Relaxed structures: Ti4Mo

Superlattices of Ti4Mo and Ti4V were built with (001) interfaces. Each has n planes of Mo and then n of V, and n was varied. Each stands free: its atoms and lattice relaxed, so the two kinds of layer share one in-plane lattice. The two pure crystals are given unstrained, in the same structure.

Ti8VMo (P4/m), 1 + 1 superlattice, relaxed in PBEsol (VASP):
{"group": "P4/m", "cell": {"a": 7.109, "c": 3.166}, "sites": [["Mo", "1d", 0.5, 0.5, 0.5], ["Ti", "4j", 0.216, 0.4083, 0], ["Ti", "4k", 0.0922, 0.7221, 0.5], ["V", "1a", 0, 0, 0]]}

Ti8VMo (P4/n), 2 + 2 superlattice, relaxed in PBEsol (VASP):
{"group": "P4/n", "origin": 2, "cell": {"a": 7.103, "c": 6.348}, "sites": [["Mo", "2c", 0.25, 0.25, 0.6264], ["Ti", "8g", 0.0311, 0.8389, 0.6226], ["Ti", "8g", 0.0316, 0.8451, 0.127], ["V", "2c", 0.25, 0.25, 0.1249]]}

Ti4V (I4/m), unstable to distortion according to a learned potential, relaxed in r2SCAN (VASP):
{"group": "I4/m", "cell": {"a": 7.188, "c": 3.194}, "sites": [["Ti", "8h", 0.093, 0.7213, 0.5], ["V", "2a", 0, 0, 0]]}

Ti4V (I4/m), unstable to distortion according to a learned potential, relaxed in PBEsol (VASP):
{"group": "I4/m", "cell": {"a": 7.091, "c": 3.144}, "sites": [["Ti", "8h", 0.0929, 0.7193, 0.5], ["V", "2a", 0, 0, 0]]}
